Relaxed structures: Ti3Au4Al

Films of Ti3Au4Al with (100) faces were cut to different thicknesses. Each has the bulk's composition, and bare surfaces. Indices refer to the conventional cell of the ordered crystal (I4/mmm). On the cubic axes of the simpler crystal in which Al and Ti aren't told apart, (100) is of the type {110}. The in-plane lattice was held at the bulk's, and all atoms relaxed.

The (100) surface of Ti3Au4Al (I4/mmm), 4.4 Å film, spin-polarized, relaxed in PBEsol:
16
Lattice="13.57 0 0 0 4.4042 0 0 0 15.2021" pbc="T T F"
Al 0 2.202 6.44
Au 1.592 0 6.463
Au 5.282 0 6.479
Au 8.289 0 6.479
Au 11.978 0 6.463
Ti 3.326 2.202 6.743
Ti 6.785 2.202 6.679
Ti 10.244 2.202 6.743
Ti 0 0 8.523
Ti 3.459 0 8.459
Ti 10.111 0 8.459
Au 1.503 2.202 8.723
Au 5.193 2.202 8.739
Au 8.377 2.202 8.739
Au 12.067 2.202 8.723
Al 6.785 0 8.762

The (100) surface of Ti3Au4Al (I4/mmm), 6.6 Å film, spin-polarized, relaxed in PBEsol:
24
Lattice="13.57 0 0 0 4.4042 0 0 0 17.4043" pbc="T T F"
Ti 6.785 2.202 6.35
Al 0 2.202 6.46
Au 1.668 0 6.592
Au 5.217 0 6.606
Au 8.353 0 6.606
Au 11.902 0 6.592
Ti 3.363 2.202 6.728
Ti 10.207 2.202 6.728
Ti 0 0 8.702
Ti 3.457 0 8.702
Al 6.785 0 8.702
Ti 10.113 0 8.702
Au 1.536 2.202 8.702
Au 5.319 2.202 8.702
Au 8.251 2.202 8.702
Au 12.034 2.202 8.702
Ti 3.363 2.202 10.676
Ti 10.207 2.202 10.676
Au 1.668 0 10.812
Au 5.217 0 10.798
Au 8.353 0 10.798
Au 11.902 0 10.812
Al 0 2.202 10.944
Ti 6.785 2.202 11.055

The (100) surface of Ti3Au4Al (I4/mmm), 8.8 Å film, spin-polarized, relaxed in PBEsol:
32
Lattice="13.57 0 0 0 4.4042 0 0 0 19.6064" pbc="T T F"
Ti 6.785 2.202 6.408
Au 1.634 0 6.523
Au 11.936 0 6.523
Au 5.198 0 6.574
Au 8.372 0 6.574
Al 0 2.202 6.596
Ti 3.292 2.202 6.659
Ti 10.278 2.202 6.659
Ti 0 0 8.58
Ti 3.425 0 8.624
Ti 10.145 0 8.624
Al 6.785 0 8.652
Au 5.242 2.202 8.698
Au 8.328 2.202 8.698
Au 1.625 2.202 8.875
Au 11.945 2.202 8.875
Au 5.16 0 10.732
Au 8.41 0 10.732
Au 1.543 0 10.909
Au 12.027 0 10.909
Al 0 2.202 10.954
Ti 3.36 2.202 10.982
Ti 6.785 2.202 11.026
Ti 10.21 2.202 10.982
Ti 3.493 0 12.948
Ti 10.077 0 12.948
Al 6.785 0 13.01
Au 1.587 2.202 13.033
Au 11.983 2.202 13.033
Au 5.151 2.202 13.083
Au 8.419 2.202 13.083
Ti 0 0 13.198

The (100) surface of Ti3Au4Al (I4/mmm), 11.0 Å film, spin-polarized, relaxed in PBEsol:
40
Lattice="13.57 0 0 0 4.4042 0 0 0 21.8086" pbc="T T F"
Ti 6.785 2.202 6.349
Au 1.656 0 6.574
Au 5.236 0 6.578
Au 8.334 0 6.578
Au 11.914 0 6.574
Al 0 2.202 6.589
Ti 3.329 2.202 6.665
Ti 10.242 2.202 6.665
Ti 0 0 8.629
Au 5.271 2.202 8.634
Au 8.299 2.202 8.634
Ti 3.475 0 8.661
Al 6.785 0 8.738
Ti 10.095 0 8.661
Au 1.64 2.202 8.821
Au 11.93 2.202 8.821
Au 1.609 0 10.904
Au 5.146 0 10.904
Au 8.424 0 10.904
Au 11.961 0 10.904
Al 0 2.202 10.904
Ti 3.378 2.202 10.904
Ti 6.785 2.202 10.904
Ti 10.193 2.202 10.904
Au 1.64 2.202 12.988
Au 11.93 2.202 12.988
Ti 3.475 0 13.148
Al 6.785 0 13.071
Ti 10.095 0 13.148
Ti 0 0 13.18
Au 5.271 2.202 13.175
Au 8.299 2.202 13.175
Ti 3.329 2.202 15.143
Ti 10.242 2.202 15.143
Au 1.656 0 15.235
Au 5.236 0 15.231
Au 8.334 0 15.231
Au 11.914 0 15.235
Al 0 2.202 15.22
Ti 6.785 2.202 15.46
